Relaxed structures: Pd2Ag5

One point defect at a time was put into Pd2Ag5: Ag vacancy (next to 6 Ag and 6 Pd); Ag vacancy (next to 8 Ag and 4 Pd). The perfect cell has 28 atoms. Its lattice was held, and the atoms relaxed.

Pd2Ag5 (P-1), relaxed in r2SCAN:
{"group": "P-1", "cell": {"a": 4.922, "b": 6.811, "c": 7.415, "alpha": 92.48, "beta": 90.0, "gamma": 111.18}, "sites": [["Ag", "2i", 0.0495, 0.4286, 0.8223], ["Ag", "2i", 0.1901, 0.7194, 0.5367], ["Ag", "2i", 0.328, 0, 0.2501], ["Ag", "2i", 0.3791, 0.4286, 0.3221], ["Ag", "2i", 0.4707, 0.2805, 0.9635], ["Pd", "2i", 0.0974, 0.8582, 0.8924], ["Pd", "2i", 0.2395, 0.142, 0.6076]]}

Pd2Ag5 (P-1), relaxed in PBEsol:
{"group": "P-1", "cell": {"a": 4.87, "b": 6.735, "c": 7.327, "alpha": 92.34, "beta": 90.0, "gamma": 111.19}, "sites": [["Ag", "2i", 0.0495, 0.4287, 0.3219], ["Ag", "2i", 0.1906, 0.7186, 0.0362], ["Ag", "2i", 0.3294, 0, 0.75], ["Ag", "2i", 0.3791, 0.4286, 0.822], ["Ag", "2i", 0.4719, 0.2814, 0.4637], ["Pd", "2i", 0.0971, 0.8587, 0.3925], ["Pd", "2i", 0.2382, 0.1412, 0.1075]]}

A neutral Ag vacancy (next to 6 Ag and 6 Pd) in Pd2Ag5 (P-1), 28-atom cell, relaxed in r2SCAN:
27
Lattice="-6.3506 2.4611 0.0143 0.3276 4.9222 -7.4074 0.3276 -4.9222 -7.4074" pbc="T T T"
Pd -4.83 1.651 -14
Ag -2.122 0.795 -13.507
Pd -0.382 -0.821 -11.908
Ag -4.054 0.827 -11.376
Ag -1.244 1.668 -10.789
Pd -4.982 3.276 -10.29
Ag -2.301 -0.804 -9.793
Ag -2.244 4.115 -9.773
Ag -5.939 0.834 -9.251
Ag -3.234 1.668 -8.708
Pd -0.533 0.808 -8.209
Ag -4.232 -0.832 -7.667
Ag -4.271 4.126 -7.707
Ag -1.406 3.286 -7.191
Ag -1.472 -1.644 -7.139
Pd -5.162 1.637 -6.592
Ag -2.457 0.809 -6.081
Ag 0.244 1.628 -5.558
Ag 0.244 -3.3 -5.547
Ag -3.394 -1.652 -4.995
Ag -3.408 3.261 -5.031
Pd -0.7 -0.812 -4.496
Ag -4.448 0.823 -3.908
Ag -1.65 1.628 -3.422
Pd -5.341 3.269 -2.893
Ag -3.628 1.643 -1.319
Pd -0.849 0.805 -0.811

A neutral Ag vacancy (next to 6 Ag and 6 Pd) in Pd2Ag5 (P-1), 28-atom cell, relaxed in PBEsol:
27
Lattice="-6.2799 2.4348 0.006 0.3144 4.8696 -7.32 0.3144 -4.8696 -7.32" pbc="T T T"
Pd -4.801 1.634 -13.846
Ag -2.117 0.79 -13.349
Pd -0.388 -0.81 -11.767
Ag -4.019 0.816 -11.244
Ag -1.256 1.649 -10.671
Pd -4.947 3.244 -10.176
Ag -2.288 -0.797 -9.678
Ag -2.237 4.07 -9.66
Ag -5.885 0.82 -9.15
Ag -3.21 1.648 -8.613
Pd -0.531 0.803 -8.115
Ag -4.191 -0.821 -7.58
Ag -4.223 4.08 -7.615
Ag -1.468 -1.628 -7.06
Ag -1.411 3.249 -7.107
Pd -5.118 1.622 -6.522
Ag -2.437 0.801 -6.011
Ag 0.234 -3.259 -5.482
Ag 0.234 1.615 -5.493
Ag -3.375 3.228 -4.977
Ag -3.363 -1.634 -4.944
Pd -0.693 -0.803 -4.44
Ag -4.394 0.812 -3.869
Ag -1.639 1.612 -3.387
Pd -5.288 3.229 -2.866
Ag -3.583 1.626 -1.309
Pd -0.837 0.79 -0.803

A neutral Ag vacancy (next to 8 Ag and 4 Pd) in Pd2Ag5 (P-1), 28-atom cell, relaxed in r2SCAN:
27
Lattice="-6.3506 2.4611 0.0143 0.3276 4.9222 -7.4074 0.3276 -4.9222 -7.4074" pbc="T T T"
Pd -4.829 1.643 -14.007
Ag -2.159 0.79 -13.516
Pd -0.387 -0.829 -11.912
Ag -4.069 0.833 -11.373
Ag -1.309 1.633 -10.815
Pd -4.986 3.291 -10.294
Ag -2.297 -0.801 -9.782
Ag -2.306 4.116 -9.759
Ag -5.939 0.846 -9.249
Ag -5.908 5.734 -9.21
Ag -3.272 1.718 -8.676
Pd -0.511 0.825 -8.201
Ag -4.232 -0.828 -7.669
Ag -1.467 -1.638 -7.136
Ag -1.468 3.293 -7.14
Pd -5.162 1.637 -6.597
Ag -2.439 0.815 -6.094
Ag -6.059 4.083 -5.597
Ag 0.233 -3.308 -5.549
Ag -3.415 3.273 -5.053
Ag -3.402 -1.651 -5.009
Pd -0.701 -0.823 -4.49
Ag -4.389 0.831 -3.966
Ag -1.626 1.628 -3.436
Pd -5.312 3.28 -2.904
Ag -3.583 1.621 -1.292
Pd -0.868 0.813 -0.801

A neutral Ag vacancy (next to 8 Ag and 4 Pd) in Pd2Ag5 (P-1), 28-atom cell, relaxed in PBEsol:
27
Lattice="-6.2799 2.4348 0.006 0.3144 4.8696 -7.32 0.3144 -4.8696 -7.32" pbc="T T T"
Pd -4.797 1.625 -13.851
Ag -2.152 0.783 -13.358
Pd -0.392 -0.817 -11.773
Ag -4.032 0.821 -11.242
Ag -1.313 1.618 -10.694
Pd -4.948 3.253 -10.179
Ag -2.283 -0.794 -9.668
Ag -2.296 4.071 -9.645
Ag -5.884 0.832 -9.147
Ag -5.857 5.671 -9.112
Ag -3.242 1.692 -8.584
Pd -0.509 0.814 -8.104
Ag -4.189 -0.816 -7.581
Ag -1.465 -1.623 -7.056
Ag -1.467 3.255 -7.06
Pd -5.116 1.626 -6.528
Ag -2.422 0.807 -6.023
Ag 0.225 -3.267 -5.485
Ag -6.002 4.045 -5.535
Ag -3.37 -1.633 -4.956
Ag -3.384 3.24 -4.998
Pd -0.695 -0.812 -4.438
Ag -4.341 0.819 -3.923
Ag -1.619 1.614 -3.399
Pd -5.261 3.244 -2.876
Ag -3.544 1.603 -1.283
Pd -0.854 0.803 -0.792
